Relaxed structures: Pt3Al

In Pt3Al, every Pt atom was replaced by Ni, Pd or La. Each began in the structure of Pt3Al, and the atoms and the lattice relaxed within its symmetry.

Pt3Al (Pm-3m), unstable to distortion according to a learned potential, relaxed in PBEsol (Quantum ESPRESSO):
{"group": "Pm-3m", "cell": {"a": 3.87}, "sites": [["Al", "1a", 0, 0, 0], ["Pt", "3c", 0, 0.5, 0.5]]}

Pt3Al (Pm-3m), unstable to distortion according to a learned potential, relaxed in LDA (VASP):
{"group": "Pm-3m", "cell": {"a": 3.857}, "sites": [["Al", "1a", 0, 0, 0], ["Pt", "3c", 0, 0.5, 0.5]]}

Pd3Al (Pm-3m), unstable to distortion according to a learned potential, relaxed in LDA (VASP):
{"group": "Pm-3m", "cell": {"a": 3.821}, "sites": [["Al", "1a", 0, 0, 0], ["Pd", "3c", 0, 0.5, 0.5]]}

La3Al (Pm-3m), relaxed in LDA (VASP):
{"group": "Pm-3m", "cell": {"a": 4.832}, "sites": [["Al", "1a", 0, 0, 0], ["La", "3c", 0, 0.5, 0.5]]}

Ni3Al (Pm-3m), held on the lattice of Pt3Al, spin-polarized, relaxed in PBEsol (Quantum ESPRESSO):
{"group": "Pm-3m", "cell": {"a": 3.87}, "sites": [["Al", "1a", 0, 0, 0], ["Ni", "3c", 0, 0.5, 0.5]]}

Ni3Al (Pm-3m), held on the lattice of Pt3Al, spin-polarized, relaxed in LDA (VASP):
{"group": "Pm-3m", "cell": {"a": 3.857}, "sites": [["Al", "1a", 0, 0, 0], ["Ni", "3c", 0, 0.5, 0.5]]}
